Relaxed structures: ZrB2

Hydrostatic pressure was applied to ZrB2. The atoms and the lattice relaxed at each pressure.

ZrB2 (P6/mmm), at 2.5 GPa, relaxed in PBEsol (VASP):
{"group": "P6/mmm", "cell": {"a": 3.147, "c": 3.495}, "sites": [["B", "2d", "1/3", "2/3", 0.5], ["Zr", "1a", 0, 0, 0]]}

ZrB2 (P6/mmm), at 2.5 GPa, relaxed in r2SCAN (GPAW):
{"group": "P6/mmm", "cell": {"a": 3.156, "c": 3.534}, "sites": [["B", "2d", "1/3", "2/3", 0.5], ["Zr", "1a", 0, 0, 0]]}

ZrB2 (P6/mmm), at 2.5 GPa, relaxed in LDA (SIESTA):
{"group": "P6/mmm", "cell": {"a": 3.131, "c": 3.466}, "sites": [["B", "2d", "1/3", "2/3", 0.5], ["Zr", "1a", 0, 0, 0]]}

ZrB2 (P6/mmm), at 5 GPa, relaxed in PBEsol (VASP):
{"group": "P6/mmm", "cell": {"a": 3.137, "c": 3.483}, "sites": [["B", "2d", "1/3", "2/3", 0.5], ["Zr", "1a", 0, 0, 0]]}

ZrB2 (P6/mmm), at 5 GPa, relaxed in r2SCAN (GPAW):
{"group": "P6/mmm", "cell": {"a": 3.146, "c": 3.521}, "sites": [["B", "2d", "1/3", "2/3", 0.5], ["Zr", "1a", 0, 0, 0]]}

ZrB2 (P6/mmm), at 5 GPa, relaxed in LDA (SIESTA):
{"group": "P6/mmm", "cell": {"a": 3.122, "c": 3.455}, "sites": [["B", "2d", "1/3", "2/3", 0.5], ["Zr", "1a", 0, 0, 0]]}

ZrB2 (P6/mmm), at 7.5 GPa, relaxed in PBEsol (VASP):
{"group": "P6/mmm", "cell": {"a": 3.128, "c": 3.471}, "sites": [["B", "2d", "1/3", "2/3", 0.5], ["Zr", "1a", 0, 0, 0]]}

ZrB2 (P6/mmm), at 7.5 GPa, relaxed in r2SCAN (GPAW):
{"group": "P6/mmm", "cell": {"a": 3.137, "c": 3.509}, "sites": [["B", "2d", "1/3", "2/3", 0.5], ["Zr", "1a", 0, 0, 0]]}

ZrB2 (P6/mmm), at 7.5 GPa, relaxed in LDA (SIESTA):
{"group": "P6/mmm", "cell": {"a": 3.113, "c": 3.444}, "sites": [["B", "2d", "1/3", "2/3", 0.5], ["Zr", "1a", 0, 0, 0]]}

ZrB2 (P6/mmm), at 10 GPa, relaxed in PBEsol (VASP):
{"group": "P6/mmm", "cell": {"a": 3.12, "c": 3.46}, "sites": [["B", "2d", "1/3", "2/3", 0.5], ["Zr", "1a", 0, 0, 0]]}

ZrB2 (P6/mmm), at 10 GPa, relaxed in LDA (Quantum ESPRESSO):
{"group": "P6/mmm", "cell": {"a": 3.1, "c": 3.443}, "sites": [["B", "2d", "1/3", "2/3", 0.5], ["Zr", "1a", 0, 0, 0]]}

ZrB2 (P6/mmm), at 10 GPa, relaxed in r2SCAN (GPAW):
{"group": "P6/mmm", "cell": {"a": 3.128, "c": 3.497}, "sites": [["B", "2d", "1/3", "2/3", 0.5], ["Zr", "1a", 0, 0, 0]]}
